Computed properties of Mg4PdIn (I422)

This crystal was built from Mg4PdAl (I422) by replacing Al by In.

We optimised the atoms and lattice with plane-wave r2SCAN in our DFT code, keeping the symmetry. For comparison we relaxed it with the hybrid HSE06 (our DFT code), PBEsol (our DFT code) and the machine-learned potential PET-OMat-S.

Computing times, on virtual CPUs of a shared AMD EPYC server
Method | k-points | One run
r2SCAN (our DFT code) | 9×9×9 | 69 s on 1 CPU
PBEsol (our DFT code) | 9×9×9 | 53 s on 1 CPU
revTPSS (VASP) | 9×9×9 | not given
rMS-RPBEl (VASP) | 9×9×9 | not given
HSE12s+SOC (our DFT code) | 7×7×7 | 2.5 min on 16 CPUs
HSE06 (our DFT code) | 7×7×7 | 49 s on 6 CPUs
PET-OMat-S | n/a | under 1 s on 1 CPU
One run is the wall time to compute the 6-atom cell from scratch, at fixed geometry with those k-points, plus any analysis of its bands, orbitals and charges, which differs between methods.

HSE06 tends to make a metal's bands too wide and its moments too large, so a GGA is often nearer to measurement. The density of states is a broadened average over interpolated bands, and can be 20% or more from the value at the Fermi level itself.

Formation energy (eV/atom): r2SCAN gives −0.288, HSE06 gives −0.335, PBEsol gives −0.278, PET-OMat-S gives −0.273
Volume per atom (Å³): r2SCAN gives 20.90, HSE06 gives 21.11, PBEsol gives 20.69, PET-OMat-S gives 21.38
Bulk modulus (GPa): PBEsol gives 58, PET-OMat-S gives 52
Density of states at E_F (states/eV per atom): r2SCAN gives 0.31, HSE06 gives 0.28, PBEsol gives 0.33
Highest phonon at Γ (cm⁻¹): r2SCAN gives 270, HSE06 gives 265, PBEsol gives 266, PET-OMat-S gives 256

It has no band gap in r2SCAN, and the states at the Fermi level are mainly Mg p, Mg s and In p. It has none in HSE12s+SOC or HSE06 either.

At 0 K, r2SCAN finds no imaginary vibration at the zone centre, though HSE06 finds it unstable against strain.

The crystal is tetragonal (I422). Its primitive cell in fractional coordinates:
a, b, c = 5.523, 5.523, 5.523 Å; α, β, γ = 103.86°, 103.86°, 121.39°
Mg 0.0888 0.5888 0.1775
Mg 0.5888 0.4112 0.5
Mg 0.4112 0.9112 0.8225
Mg 0.9112 0.0888 0.5
In 0.5 0.5 0
Pd 0 0 0